Sb3GaP4 (P3m1)

Sb3GaP4 was derived from In3GaP4 (P3m1; itself made from InP by substitution) by replacing In by Sb.

Method
Our DFT code relaxed the cell in r2SCAN, with our DFT code's soft PAW datasets, plane waves to 500 eV, Gaussian smearing of 0.1 eV. A copy was also relaxed with the hybrid HSE06 (our DFT code) and PBEsol (our DFT code).

Computing times, on virtual CPUs of a shared Intel Xeon server
Method | k-points | One run
r2SCAN (our DFT code) | 11×11×3 | 3.9 min on 1 CPU
r2SCAN (VASP) | 11×11×3 | not given
PBEsol (our DFT code) | 11×11×3 | 3.2 min on 1 CPU
r2SCAN+D4+SOC (our DFT code) | 11×11×3 | 4.9 min on 2 CPUs
HSE06 (our DFT code) | 10×10×3 | 1.8 min on 8 CPUs
HISS+SOC (our DFT code) | 10×10×3 | 9.4 min on 16 CPUs
One run is the wall time to compute the 8-atom cell from scratch, at fixed geometry with those k-points, plus any analysis of its bands, orbitals and charges, which differs between methods.

The cell's proportions changed by 55% as it relaxed. A machine-learned potential finds that this structure, once disturbed, distorts and gains at least 41 meV per atom. Spin-orbit coupling is left out of the properties listed below, though the crystal holds Sb. The formation energy's elemental references include orthorhombic P.

Structure
The crystal is trigonal (P3m1). Its primitive cell in extended XYZ format, in Å:
8
Lattice="3.7694 0 0 -1.8847 3.2644 0 0 0 20.2031" pbc="T T T"
P 1.885 1.088 8.542
P 0 2.176 2.88
P 1.885 1.088 19.851
P 0 2.176 14.286
Ga 0 2.176 0.283
Sb 1.885 1.088 4.286
Sb 1.885 1.088 15.689
Sb 0 2.176 9.945

Stability
At 0 K, r2SCAN finds a vibration that is very soft or unstable. In r2SCAN it is unstable against its elements.

Properties
Property | r2SCAN | HSE06 | PBEsol
Band gap (eV) | 0.45 | 0.70 | 0.06
Formation energy (eV/atom) | 0.067 | 0.073 | 0.138
Volume per atom (Å³) | 31.07 | 31.93 | 29.00
Harmonic-mean electron mass (m_e) | 0.467 | 0.446 | n/a
Harmonic-mean hole mass (m_e) | 0.31 | 0.30 | n/a

In r2SCAN the gap is indirect; the valence edge is mainly P p and Ga p; the conduction edge is mainly Sb p and P p. Local-orbital PBEsol+D3(BJ) in the program SIESTA has no result, as it relaxes the crystal to another structure. LMBJ in the program VASP has no result, as it failed a test of convergence.